Computed properties of InCuNiSn (Pmm2)

This crystal was derived from AgCuNiSn (Pmm2; itself made from Ag3Sn by substitution) by replacing Ag by In.

Method
We optimised the atoms and lattice with plane-wave PBEsol in VASP, keeping the symmetry. For comparison we relaxed it with the machine-learned potential PET-OMat-S.

Computing times, on virtual CPUs of a shared server
Method | k-points | One run
PBEsol (VASP) | 9×7×8 | 5.1 min on 2 CPUs
PET-OMat-S | n/a | under 1 s on 1 CPU
One run is the wall time to compute the 8-atom cell from scratch, at fixed geometry with those k-points, plus any analysis of its bands, orbitals and charges, which differs between methods.

The cell's proportions changed by 41% as it relaxed. A machine-learned potential finds that this structure, once disturbed, distorts and gains at least 13 meV per atom. The density of states is a broadened average over interpolated bands, and can be 20% or more from the value at the Fermi level itself. The properties listed below are for a state with no moment on Ni.

Structure
The crystal is orthorhombic (Pmm2). Its primitive cell in POSCAR format:
InCuNiSn
1.0
3.8661 0 0
0 5.6685 0
0 0 6.1794
Ni Cu In Sn
2 2 2 2
Direct
0.5 0 0.6953
0 0.5 0.2457
0.5 0.2295 0.18
0.5 0.7705 0.18
0 0.2516 0.8819
0 0.7484 0.8819
0 0 0.3952
0.5 0.5 0.54

Stability
At 0 K, PET-OMat-S finds it unstable, with imaginary vibration in a supercell of 64 atoms (down to 49i cm⁻¹).

Properties
Property | Method and value
Formation energy (eV/atom) | PBEsol gives −0.006, PET-OMat-S gives 0.023
Volume per atom (Å³) | PBEsol gives 16.93, PET-OMat-S gives 17.78
Bulk modulus (GPa) | PET-OMat-S gives 79
Density of states at E_F (states/eV per atom) | PBEsol gives 0.34

It has no band gap in PBEsol.